Relaxed structures: BaAuGe

In BaAuGe, one Au atom in 8 was replaced by Zn or In. All runs used one cell of 24 atoms, in which the atoms and the lattice relaxed.

Zn substituting for Au in BaAuGe (P63/mmc), 1 in 8, relaxed in r2SCAN:
{"group": "P-6m2", "cell": {"a": 8.923, "c": 9.804}, "sites": [["Au", "1f", "2/3", "1/3", 0.5], ["Au", "3j", 0.0039, 0.5019, 0], ["Au", "3k", 0.1669, 0.3338, 0.5], ["Ba", "2h", "1/3", "2/3", 0.2466], ["Ba", "6n", 0.3353, 0.1677, 0.2519], ["Ge", "1b", 0, 0, 0.5], ["Ge", "1e", "2/3", "1/3", 0], ["Ge", "3j", 0.1617, 0.3235, 0], ["Ge", "3k", 0.0011, 0.5005, 0.5], ["Zn", "1a", 0, 0, 0]]}

Zn substituting for Au in BaAuGe (P63/mmc), 1 in 8, relaxed in PBEsol:
{"group": "P-6m2", "cell": {"a": 8.85, "c": 9.618}, "sites": [["Au", "1f", "2/3", "1/3", 0.5], ["Au", "3j", 0.0038, 0.5019, 0], ["Au", "3k", 0.1669, 0.3338, 0.5], ["Ba", "2h", "1/3", "2/3", 0.2471], ["Ba", "6n", 0.335, 0.1675, 0.2521], ["Ge", "1b", 0, 0, 0.5], ["Ge", "1e", "2/3", "1/3", 0], ["Ge", "3j", 0.1621, 0.3243, 0], ["Ge", "3k", 0.0009, 0.5005, 0.5], ["Zn", "1a", 0, 0, 0]]}

Zn substituting for Au in BaAuGe (P63/mmc), 1 in 8, relaxed in HSE06:
{"group": "P-6m2", "cell": {"a": 8.912, "c": 9.913}, "sites": [["Au", "1f", "2/3", "1/3", 0.5], ["Au", "3j", 0.0038, 0.5019, 0], ["Au", "3k", 0.1669, 0.3338, 0.5], ["Ba", "2h", "1/3", "2/3", 0.2463], ["Ba", "6n", 0.3353, 0.1677, 0.2509], ["Ge", "1b", 0, 0, 0.5], ["Ge", "1e", "2/3", "1/3", 0], ["Ge", "3j", 0.1626, 0.3252, 0], ["Ge", "3k", 0.0007, 0.5003, 0.5], ["Zn", "1a", 0, 0, 0]]}

In substituting for Au in BaAuGe (P63/mmc), 1 in 8, relaxed in r2SCAN:
{"group": "P-6m2", "cell": {"a": 9.004, "c": 9.816}, "sites": [["Au", "1f", "2/3", "1/3", 0.5], ["Au", "3j", 0.5005, 0.001, 0], ["Au", "3k", 0.1668, 0.3337, 0.5], ["Ba", "2h", "1/3", "2/3", 0.2511], ["Ba", "6n", 0.3388, 0.1694, 0.2575], ["Ge", "1b", 0, 0, 0.5], ["Ge", "1e", "2/3", "1/3", 0], ["Ge", "3j", 0.1693, 0.3386, 0], ["Ge", "3k", 0.0021, 0.501, 0.5], ["In", "1a", 0, 0, 0]]}

In substituting for Au in BaAuGe (P63/mmc), 1 in 8, relaxed in PBEsol:
{"group": "P-6m2", "cell": {"a": 8.921, "c": 9.653}, "sites": [["Au", "1f", "2/3", "1/3", 0.5], ["Au", "3j", 0.5008, 0.0015, 0], ["Au", "3k", 0.1669, 0.3337, 0.5], ["Ba", "2h", "1/3", "2/3", 0.2517], ["Ba", "6n", 0.3385, 0.1693, 0.2577], ["Ge", "1b", 0, 0, 0.5], ["Ge", "1e", "2/3", "1/3", 0], ["Ge", "3j", 0.1701, 0.3402, 0], ["Ge", "3k", 0.0017, 0.5008, 0.5], ["In", "1a", 0, 0, 0]]}

In substituting for Au in BaAuGe (P63/mmc), 1 in 8, relaxed in HSE06:
{"group": "P-6m2", "cell": {"a": 8.983, "c": 9.918}, "sites": [["Au", "1f", "2/3", "1/3", 0.5], ["Au", "3j", 0.5, 0, 0], ["Au", "3k", 0.1669, 0.3338, 0.5], ["Ba", "2h", "1/3", "2/3", 0.2498], ["Ba", "6n", 0.3385, 0.1692, 0.2558], ["Ge", "1b", 0, 0, 0.5], ["Ge", "1e", "2/3", "1/3", 0], ["Ge", "3j", 0.1689, 0.3378, 0], ["Ge", "3k", 0.0014, 0.5007, 0.5], ["In", "1a", 0, 0, 0]]}
